Computed properties of Cs4NF (C2/m)

The starting structure is that of Cs2O (R-3m), with O replaced by equal parts of N and F in one ordered arrangement.

Method
The geometry is from PBE (GPAW, 850 eV cutoff) under symmetry constraints.

Computing times, on virtual CPUs of a shared server
Method | k-points | One run
PBE (GPAW) | 8×8×5 | 9 min on 8 CPUs
One run is the wall time to compute the 6-atom cell from scratch, at fixed geometry with those k-points, plus any analysis of its bands, orbitals and charges, which differs between methods.

The density of states is a broadened average over interpolated bands, and can be 20% or more from the value at the Fermi level itself. The orbitals' densities at the program's own Fermi level add up to more than the PBE density of states. Two such values in three are over 10% too low, and some by half.

Structure
The crystal is monoclinic (C2/m). Its primitive cell in extended XYZ format, in Å:
6
Lattice="8.143 -2.2459 0.0927 8.143 2.2459 0.0927 -1.4502 0 7.4387" pbc="T T T"
N 7.418 0 3.812
F 0 0 0
Cs 8.454 0 6.472
Cs 13.726 0 4.785
Cs 1.11 0 2.839
Cs 6.382 0 1.152

Properties
Formation energy (eV/atom): PBE gives −0.550
Volume per atom (Å³): PBE gives 45.45
Density of states at E_F (states/eV per atom): PBE gives 0.66

It has no band gap in PBE, and the states at the Fermi level are mainly N p. Local-orbital WC in the program SIESTA disagrees on the density of states at E_F, giving 0.42 states/eV per atom. The machine-learned potential PET-MAD-S 1.6 has no result, as its relaxation didn't settle in 90 steps.